Relaxed structures: In4AlPAs4

One point defect at a time was put into In4AlPAs4: As vacancy (site 2 of 4); In vacancy (site 3 of 4); Al interstitial. The perfect cell has 30 atoms. Its lattice was held, and the atoms relaxed.

In4AlPAs4 (Cm), relaxed in PBE (VASP):
{"group": "Cm", "cell": {"a": 7.409, "b": 4.278, "c": 17.652, "beta": 98.04}, "sites": [["Al", "2a", 0.1498, 0.5, 0.9502], ["As", "2a", 0.1029, 0.5, 0.8086], ["As", "2a", 0.2007, 0, 0.6019], ["As", "2a", 0.4001, 0, 0.1996], ["As", "2a", 0.4968, 0.5, 0.9913], ["In", "2a", 0.0484, 0, 0.1448], ["In", "2a", 0.2515, 0, 0.7542], ["In", "2a", 0.3491, 0.5, 0.5472], ["In", "2a", 0.4507, 0, 0.3523], ["P", "2a", 0.2999, 0.5, 0.3998]]}

A neutral As vacancy (site 2 of 4) in In4AlPAs4 (Cm), 30-atom cell, spin-polarized, relaxed in PBE (VASP):
29
Lattice="-6.4164 -3.7045 0 -6.4164 3.7045 0 2.1388 -1.2348 -17.4783" pbc="T T T"
In -6.419 -1.254 -14.976
In -2.124 -1.223 -14.976
In -4.288 2.476 -14.983
As -4.268 -2.465 -14.024
As -6.416 1.224 -14.024
As -2.148 1.24 -14.008
In -4.279 -2.465 -11.316
In -6.421 1.234 -11.316
In -2.149 1.241 -11.296
P -8.559 0.012 -10.466
P -4.29 -0.002 -10.466
P 0.001 -0.001 -10.485
In -0.011 0.007 -7.871
In -8.566 -0.02 -7.847
In -4.266 0.019 -7.847
As -6.428 -1.246 -6.889
As -2.135 -1.219 -6.889
As -4.278 2.47 -6.865
In -6.723 -1.468 -4.174
In -2.09 -0.852 -4.174
In -3.922 2.264 -4.141
As -4.252 -2.453 -3.47
As -6.418 1.205 -3.47
Al -4.285 -2.457 -1.018
Al -6.431 1.235 -1.018
Al -2.153 1.243 -0.809
As -8.569 0.004 -0.224
As -4.288 0.01 -0.224
As -0.012 0.007 -0.236

A neutral In vacancy (site 3 of 4) in In4AlPAs4 (Cm), 30-atom cell, spin-polarized, relaxed in PBE (VASP):
29
Lattice="-6.4164 -3.7045 0 -6.4164 3.7045 0 2.1388 -1.2348 -17.4783" pbc="T T T"
In -2.028 -1.299 -14.862
In -6.415 -1.111 -14.864
In -4.384 2.406 -14.864
As -4.276 -2.471 -13.987
As -2.137 1.234 -13.987
As -6.412 1.233 -13.587
In -8.559 -2.466 -11.255
In -4.283 -2.468 -11.255
P -0.004 -0.104 -10.592
P -8.467 0.056 -10.592
P -4.367 0.052 -10.59
In -8.555 0.001 -8.051
In -4.275 -0.002 -8.051
In -0.001 0 -8.051
As -6.416 -1.227 -7.007
As -2.129 -1.24 -6.998
As -4.284 2.465 -7.007
In -10.691 -1.233 -4.333
In -6.417 -1.238 -4.333
In -2.142 -1.233 -4.322
As -6.412 1.233 -3.355
As -8.555 -2.465 -3.348
As -4.282 -2.472 -3.348
Al -4.278 -2.469 -0.847
Al -6.418 1.236 -0.85
Al -2.14 1.234 -0.847
As -8.555 0.009 -0.116
As -4.271 -0.004 -0.115
As -0.008 -0.005 -0.116

A neutral Al interstitial in In4AlPAs4 (Cm), 30-atom cell, spin-polarized, relaxed in PBE (VASP):
31
Lattice="-6.4164 -3.7045 0 -6.4164 3.7045 0 2.1388 -1.2348 -17.4783" pbc="T T T"
Al -6.438 1.247 -16.722
In -6.416 -1.334 -14.92
In -10.608 -1.186 -14.92
In -2.227 -1.184 -14.937
As -6.423 1.239 -14.06
As -4.274 -2.469 -13.919
As -2.138 1.231 -13.919
In -6.403 1.227 -11.282
In -4.268 -2.474 -11.225
In -2.13 1.229 -11.225
P -6.407 -3.707 -10.477
P -8.548 -0.007 -10.477
P -4.27 -0.004 -10.471
In -6.407 -3.701 -7.898
In -8.554 -0.01 -7.898
In -4.291 0.008 -7.893
As -2.143 -1.233 -7.002
As -10.693 -1.232 -6.946
As -6.418 -1.237 -6.946
In -2.152 -1.227 -4.363
In -10.695 -1.229 -4.285
In -6.422 -1.236 -4.285
As -4.264 -2.453 -3.362
As -2.147 1.215 -3.362
As -6.448 1.253 -3.393
Al -4.21 -2.436 -0.9
Al -2.134 1.159 -0.9
Al -6.483 1.273 -0.944
As -8.53 -0.101 -0.183
As -12.733 0.029 -0.183
As -4.387 0.063 -0.199
